Relaxed structures: La6YS8

One point defect at a time was put into La6YS8: S vacancy (5-fold site); La vacancy; Y-on-La antisite. The perfect cell has 30 atoms. Its lattice was held, and the atoms relaxed.

La6YS8 (I4/mmm), relaxed in r2SCAN:
{"group": "I4/mmm", "cell": {"a": 8.281, "c": 11.71}, "sites": [["La", "4c", 0, 0.5, 0], ["La", "8f", 0.25, 0.25, 0.25], ["S", "4d", 0, 0.5, 0.25], ["S", "4e", 0, 0, 0.2377], ["S", "8h", 0.2374, 0.2374, 0], ["Y", "2a", 0, 0, 0]]}

La6YS8 (I4/mmm), relaxed in PBEsol:
{"group": "I4/mmm", "cell": {"a": 8.166, "c": 11.548}, "sites": [["La", "4c", 0, 0.5, 0], ["La", "8f", 0.25, 0.25, 0.25], ["S", "4d", 0, 0.5, 0.25], ["S", "4e", 0, 0, 0.2388], ["S", "8h", 0.2385, 0.2385, 0], ["Y", "2a", 0, 0, 0]]}

La6YS8 (I4/mmm), relaxed in r2SCAN+D3(BJ)-ATM:
{"group": "I4/mmm", "cell": {"a": 8.247, "c": 11.664}, "sites": [["La", "4c", 0, 0.5, 0], ["La", "8f", 0.25, 0.25, 0.25], ["S", "4d", 0, 0.5, 0.25], ["S", "4e", 0, 0, 0.2383], ["S", "8h", 0.238, 0.238, 0], ["Y", "2a", 0, 0, 0]]}

A neutral S vacancy (5-fold site) in La6YS8 (I4/mmm), 30-atom cell, relaxed in r2SCAN:
{"group": "Amm2", "cell": {"a": 11.71, "b": 11.71, "c": 11.71}, "sites": [["La", "4c", 0.2476, 0, 0.7496], ["La", "4c", 0.251, 0, 0.2506], ["La", "4d", 0, 0.2494, 0.7502], ["La", "4e", 0.5, 0.2463, 0.25], ["La", "8f", 0.2514, 0.2493, 0.5002], ["S", "2a", 0, 0, 0.2364], ["S", "2a", 0, 0, 0.7609], ["S", "2b", 0.5, 0, 0.2642], ["S", "4c", 0.2381, 0, 0.9994], ["S", "4c", 0.2615, 0, 0.4999], ["S", "4d", 0, 0.237, 0.9999], ["S", "4e", 0.5, 0.2392, 0.4992], ["S", "8f", 0.2502, 0.2498, 0.7502], ["Y", "2a", 0, 0, 0.999], ["Y", "2b", 0.5, 0, 0.5016]]}

A neutral S vacancy (5-fold site) in La6YS8 (I4/mmm), 30-atom cell, relaxed in PBEsol:
{"group": "Amm2", "cell": {"a": 11.548, "b": 11.548, "c": 11.548}, "sites": [["La", "4c", 0.2467, 0, 0.7502], ["La", "4c", 0.2504, 0, 0.2505], ["La", "4d", 0, 0.2498, 0.7504], ["La", "4e", 0.5, 0.2456, 0.2501], ["La", "8f", 0.2513, 0.2494, 0.5002], ["S", "2a", 0, 0, 0.2379], ["S", "2a", 0, 0, 0.7596], ["S", "2b", 0.5, 0, 0.2631], ["S", "4c", 0.2394, 0, 0.9994], ["S", "4c", 0.2606, 0, 0.5003], ["S", "4d", 0, 0.2382, 0.0002], ["S", "4e", 0.5, 0.2402, 0.4993], ["S", "8f", 0.2503, 0.2497, 0.7502], ["Y", "2a", 0, 0, 0.9992], ["Y", "2b", 0.5, 0, 0.4993]]}

A neutral S vacancy (5-fold site) in La6YS8 (I4/mmm), 30-atom cell, relaxed in r2SCAN+D3(BJ)-ATM:
{"group": "Amm2", "cell": {"a": 11.664, "b": 11.664, "c": 11.664}, "sites": [["La", "4c", 0.2483, 0, 0.7497], ["La", "4c", 0.2509, 0, 0.2505], ["La", "4d", 0, 0.2494, 0.7502], ["La", "4e", 0.5, 0.247, 0.25], ["La", "8f", 0.2513, 0.2493, 0.5003], ["S", "2a", 0, 0, 0.2371], ["S", "2a", 0, 0, 0.7602], ["S", "2b", 0.5, 0, 0.2637], ["S", "4c", 0.2387, 0, 0.9994], ["S", "4c", 0.2609, 0, 0.4999], ["S", "4d", 0, 0.2376, 0.9999], ["S", "4e", 0.5, 0.2399, 0.4992], ["S", "8f", 0.2502, 0.2498, 0.7503], ["Y", "2a", 0, 0, 0.999], ["Y", "2b", 0.5, 0, 0.5017]]}

A neutral La vacancy in La6YS8 (I4/mmm), 30-atom cell, relaxed in r2SCAN:
{"group": "C2/m", "cell": {"a": 11.71, "b": 11.71, "c": 11.71, "beta": 90.0}, "sites": [["La", "2b", 0, 0.5, 0], ["La", "2c", 0, 0, 0.5], ["La", "2d", 0, 0.5, 0.5], ["La", "4e", 0.25, 0.25, 0], ["La", "4f", 0.25, 0.25, 0.5], ["La", "8j", 0.001, 0.2463, 0.7506], ["S", "4g", 0, 0.2508, 0], ["S", "4h", 0, 0.2493, 0.5], ["S", "4i", 0.013, 0.5, 0.7502], ["S", "4i", 0.0157, 0, 0.2545], ["S", "4i", 0.2443, 0.5, 0.9848], ["S", "4i", 0.2491, 0.5, 0.5131], ["S", "8j", 0.2493, 0.238, 0.2494], ["Y", "4i", 0.2474, 0, 0.2466]]}

A neutral La vacancy in La6YS8 (I4/mmm), 30-atom cell, relaxed in PBEsol:
{"group": "C2/m", "cell": {"a": 11.548, "b": 11.548, "c": 11.548, "beta": 90.0}, "sites": [["La", "2b", 0, 0.5, 0], ["La", "2c", 0, 0, 0.5], ["La", "2d", 0, 0.5, 0.5], ["La", "4e", 0.25, 0.25, 0], ["La", "4f", 0.25, 0.25, 0.5], ["La", "8j", 0.0009, 0.2465, 0.7506], ["S", "4g", 0, 0.2497, 0], ["S", "4h", 0, 0.2494, 0.5], ["S", "4i", 0.0119, 0.5, 0.7502], ["S", "4i", 0.0147, 0, 0.2536], ["S", "4i", 0.2453, 0.5, 0.9856], ["S", "4i", 0.2491, 0.5, 0.5119], ["S", "8j", 0.2493, 0.2391, 0.2495], ["Y", "4i", 0.2477, 0, 0.247]]}

A neutral La vacancy in La6YS8 (I4/mmm), 30-atom cell, relaxed in r2SCAN+D3(BJ)-ATM:
{"group": "C2/m", "cell": {"a": 11.664, "b": 11.664, "c": 11.664, "beta": 90.0}, "sites": [["La", "2b", 0, 0.5, 0], ["La", "2c", 0, 0, 0.5], ["La", "2d", 0, 0.5, 0.5], ["La", "4e", 0.25, 0.25, 0], ["La", "4f", 0.25, 0.25, 0.5], ["La", "8j", 0.0012, 0.2463, 0.7507], ["S", "4g", 0, 0.2501, 0], ["S", "4h", 0, 0.2494, 0.5], ["S", "4i", 0.0127, 0.5, 0.7502], ["S", "4i", 0.0147, 0, 0.2537], ["S", "4i", 0.2451, 0.5, 0.9856], ["S", "4i", 0.2491, 0.5, 0.5126], ["S", "8j", 0.2491, 0.2386, 0.2495], ["Y", "4i", 0.2471, 0, 0.2464]]}

A neutral Y-on-La antisite in La6YS8 (I4/mmm), 30-atom cell, relaxed in r2SCAN:
{"group": "C2/m", "cell": {"a": 11.71, "b": 11.71, "c": 11.71, "beta": 90.0}, "sites": [["La", "2b", 0, 0.5, 0], ["La", "2c", 0, 0, 0.5], ["La", "2d", 0, 0.5, 0.5], ["La", "4e", 0.25, 0.25, 0], ["La", "4f", 0.25, 0.25, 0.5], ["La", "8j", 0.0013, 0.2497, 0.7505], ["S", "4g", 0, 0.2423, 0], ["S", "4h", 0, 0.2499, 0.5], ["S", "4i", 0.0102, 0, 0.2423], ["S", "4i", 0.014, 0.5, 0.7508], ["S", "4i", 0.2425, 0, 0.0101], ["S", "4i", 0.2493, 0, 0.4864], ["S", "8j", 0.2487, 0.2372, 0.2497], ["Y", "2a", 0, 0, 0], ["Y", "4i", 0.2483, 0, 0.2483]]}

A neutral Y-on-La antisite in La6YS8 (I4/mmm), 30-atom cell, relaxed in PBEsol:
{"group": "C2/m", "cell": {"a": 11.548, "b": 11.548, "c": 11.548, "beta": 90.0}, "sites": [["La", "2b", 0, 0.5, 0], ["La", "2c", 0, 0, 0.5], ["La", "2d", 0, 0.5, 0.5], ["La", "4e", 0.25, 0.25, 0], ["La", "4f", 0.25, 0.25, 0.5], ["La", "8j", 0.0014, 0.2495, 0.7505], ["S", "4g", 0, 0.2429, 0], ["S", "4h", 0, 0.2499, 0.5], ["S", "4i", 0.0089, 0, 0.2429], ["S", "4i", 0.0129, 0.5, 0.7507], ["S", "4i", 0.243, 0, 0.0088], ["S", "4i", 0.2494, 0, 0.4876], ["S", "8j", 0.2486, 0.2383, 0.2497], ["Y", "2a", 0, 0, 0], ["Y", "4i", 0.2482, 0, 0.2484]]}

A neutral Y-on-La antisite in La6YS8 (I4/mmm), 30-atom cell, relaxed in r2SCAN+D3(BJ)-ATM:
{"group": "C2/m", "cell": {"a": 11.664, "b": 11.664, "c": 11.664, "beta": 90.0}, "sites": [["La", "2b", 0, 0.5, 0], ["La", "2c", 0, 0, 0.5], ["La", "2d", 0, 0.5, 0.5], ["La", "4e", 0.25, 0.25, 0], ["La", "4f", 0.25, 0.25, 0.5], ["La", "8j", 0.0013, 0.2497, 0.7505], ["S", "4g", 0, 0.2424, 0], ["S", "4h", 0, 0.2499, 0.5], ["S", "4i", 0.0095, 0, 0.2424], ["S", "4i", 0.0133, 0.5, 0.7507], ["S", "4i", 0.2425, 0, 0.0094], ["S", "4i", 0.2494, 0, 0.4871], ["S", "8j", 0.2486, 0.2378, 0.2497], ["Y", "2a", 0, 0, 0], ["Y", "4i", 0.2483, 0, 0.2484]]}
